Relaxed structures: ScPtZn

One point defect at a time was put into ScPtZn: Pt-on-Sc antisite; Zn vacancy; Pt interstitial. The perfect cell has 36 atoms. Its lattice was held, and the atoms relaxed.

A neutral Pt-on-Sc antisite in ScPtZn (Cmcm), 36-atom cell, relaxed in r2SCAN:
{"group": "Imm2", "cell": {"a": 10.482, "b": 12.699, "c": 9.248}, "sites": [["Pt", "2a", 0, 0, 0.2221], ["Pt", "2a", 0, 0, 0.9124], ["Pt", "2b", 0, 0.5, 0.7241], ["Pt", "4c", 0.2438, 0.5, 0.53], ["Pt", "4d", 0, 0.1732, 0.7137], ["Pt", "4d", 0, 0.3328, 0.2253], ["Pt", "8e", 0.2471, 0.3328, 0.0267], ["Sc", "2b", 0, 0.5, 0.4138], ["Sc", "4c", 0.2484, 0, 0.3387], ["Sc", "4d", 0, 0.1649, 0.4141], ["Sc", "4d", 0, 0.3346, 0.9147], ["Sc", "8e", 0.2451, 0.1637, 0.8347], ["Zn", "4c", 0.1238, 0, 0.6396], ["Zn", "4c", 0.1252, 0.5, 0.1268], ["Zn", "8e", 0.1223, 0.1634, 0.1192], ["Zn", "8e", 0.1265, 0.3329, 0.6249]]}

A neutral Pt-on-Sc antisite in ScPtZn (Cmcm), 36-atom cell, relaxed in PBEsol:
{"group": "Imm2", "cell": {"a": 10.416, "b": 12.689, "c": 9.121}, "sites": [["Pt", "2a", 0, 0, 0.2215], ["Pt", "2a", 0, 0, 0.9115], ["Pt", "2b", 0, 0.5, 0.7237], ["Pt", "4c", 0.2445, 0.5, 0.5304], ["Pt", "4d", 0, 0.1728, 0.7151], ["Pt", "4d", 0, 0.3329, 0.2252], ["Pt", "8e", 0.2474, 0.3328, 0.0271], ["Sc", "2b", 0, 0.5, 0.414], ["Sc", "4c", 0.248, 0, 0.3384], ["Sc", "4d", 0, 0.1647, 0.4143], ["Sc", "4d", 0, 0.3343, 0.9147], ["Sc", "8e", 0.2453, 0.1636, 0.8347], ["Zn", "4c", 0.1242, 0, 0.6387], ["Zn", "4c", 0.1249, 0.5, 0.126], ["Zn", "8e", 0.1225, 0.1638, 0.1198], ["Zn", "8e", 0.1262, 0.3329, 0.6244]]}

A neutral Zn vacancy in ScPtZn (Cmcm), 36-atom cell, relaxed in r2SCAN:
{"group": "C2/m", "cell": {"a": 13.978, "b": 12.699, "c": 9.248, "beta": 131.42}, "sites": [["Pt", "4i", 0.1237, 0, 0.5249], ["Pt", "4i", 0.1264, 0.5, 0.0267], ["Pt", "8j", 0.1248, 0.1681, 0.0248], ["Pt", "8j", 0.1266, 0.3344, 0.5286], ["Sc", "4i", 0.1227, 0, 0.8372], ["Sc", "4i", 0.1252, 0.5, 0.3362], ["Sc", "8j", 0.1237, 0.1665, 0.3322], ["Sc", "8j", 0.125, 0.3332, 0.835], ["Zn", "2d", 0, 0.5, 0.5], ["Zn", "4g", 0, 0.3347, 0], ["Zn", "4h", 0, 0.1676, 0.5], ["Zn", "4i", 0.2393, 0, 0.2405], ["Zn", "8j", 0.25, 0.3344, 0.2532]]}

A neutral Zn vacancy in ScPtZn (Cmcm), 36-atom cell, relaxed in PBEsol:
{"group": "C2/m", "cell": {"a": 13.845, "b": 12.689, "c": 9.121, "beta": 131.21}, "sites": [["Pt", "4i", 0.124, 0, 0.5263], ["Pt", "4i", 0.1268, 0.5, 0.0268], ["Pt", "8j", 0.1239, 0.1678, 0.0247], ["Pt", "8j", 0.1266, 0.3346, 0.5288], ["Sc", "4i", 0.1221, 0, 0.8371], ["Sc", "4i", 0.125, 0.5, 0.3354], ["Sc", "8j", 0.1239, 0.1666, 0.3329], ["Sc", "8j", 0.1252, 0.3331, 0.8349], ["Zn", "2d", 0, 0.5, 0.5], ["Zn", "4g", 0, 0.3349, 0], ["Zn", "4h", 0, 0.1677, 0.5], ["Zn", "4i", 0.2385, 0, 0.2412], ["Zn", "8j", 0.2499, 0.3341, 0.2526]]}

A neutral Pt interstitial in ScPtZn (Cmcm), 36-atom cell, relaxed in r2SCAN:
37
Lattice="0 9.2481 0 -6.3497 -4.624 5.2409 6.3497 -4.624 5.2409" pbc="T T T"
Sc -0.126 2.622 1.252
Pt 0.015 5.517 1.322
Pt 2.127 3.514 2.06
Zn 0.045 -0.056 2.596
Zn -2.105 4.552 2.578
Zn 2.127 5.652 3.117
Pt -4.223 3.68 3.836
Sc -4.223 -2.71 3.94
Pt 2.127 -1.076 3.897
Pt -2.106 -0.925 3.864
Sc -2.1 1.898 3.902
Pt -0.023 3.652 3.934
Pt 4.276 3.652 3.934
Sc -0.182 -2.709 3.954
Sc 4.435 -2.709 3.954
Sc 2.127 1.776 3.985
Zn -4.223 0.076 5.116
Zn 0.015 -0.045 5.21
Zn 4.238 -0.045 5.21
Zn -2.114 4.563 5.207
Zn 2.127 4.42 5.28
Sc -4.223 2.723 6.373
Pt -4.223 -3.805 6.511
Pt 0.01 -3.813 6.549
Pt 4.244 -3.813 6.549
Sc -1.97 -2.002 6.492
Sc 2.127 -2.048 6.481
Sc 0.007 2.605 6.521
Sc 4.247 2.605 6.521
Pt 2.127 0.826 6.56
Pt -2.111 0.893 6.563
Zn -2.141 -4.681 7.837
Zn 2.127 -4.684 7.823
Zn 0.009 -0.073 7.819
Pt 0.01 -5.549 9.105
Sc 0.004 -2.726 9.142
Zn 0.018 -0.061 10.448

A neutral Pt interstitial in ScPtZn (Cmcm), 36-atom cell, relaxed in PBEsol:
37
Lattice="0 9.1207 0 -6.3444 -4.5604 5.2079 6.3444 -4.5604 5.2079" pbc="T T T"
Sc -0.13 2.581 1.242
Pt 0.021 5.431 1.319
Pt 2.125 3.476 2.018
Zn 0.046 -0.062 2.576
Zn -2.104 4.489 2.563
Zn 2.125 5.574 3.145
Pt -2.105 -0.903 3.842
Pt -4.219 3.631 3.816
Sc -4.219 -2.669 3.924
Sc -0.189 -2.672 3.929
Sc 4.439 -2.672 3.929
Pt 2.125 -1.049 3.872
Sc -2.091 1.875 3.877
Pt -0.006 3.613 3.892
Pt 4.256 3.613 3.892
Sc 2.125 1.757 3.956
Zn -4.219 0.112 5.059
Zn 0.016 -0.039 5.176
Zn 4.234 -0.039 5.176
Zn -2.11 4.488 5.176
Zn 2.125 4.327 5.27
Sc -4.219 2.674 6.343
Sc -1.964 -1.98 6.449
Sc 2.125 -2.019 6.435
Pt -4.219 -3.751 6.472
Pt 0.01 -3.769 6.505
Pt 4.24 -3.769 6.505
Pt 2.125 0.814 6.52
Pt -2.115 0.871 6.527
Sc 0.006 2.569 6.479
Sc 4.244 2.569 6.479
Zn -2.14 -4.622 7.784
Zn 2.125 -4.621 7.772
Zn 0.01 -0.072 7.771
Pt 0.011 -5.463 9.05
Sc -0.003 -2.685 9.085
Zn 0.016 -0.072 10.384
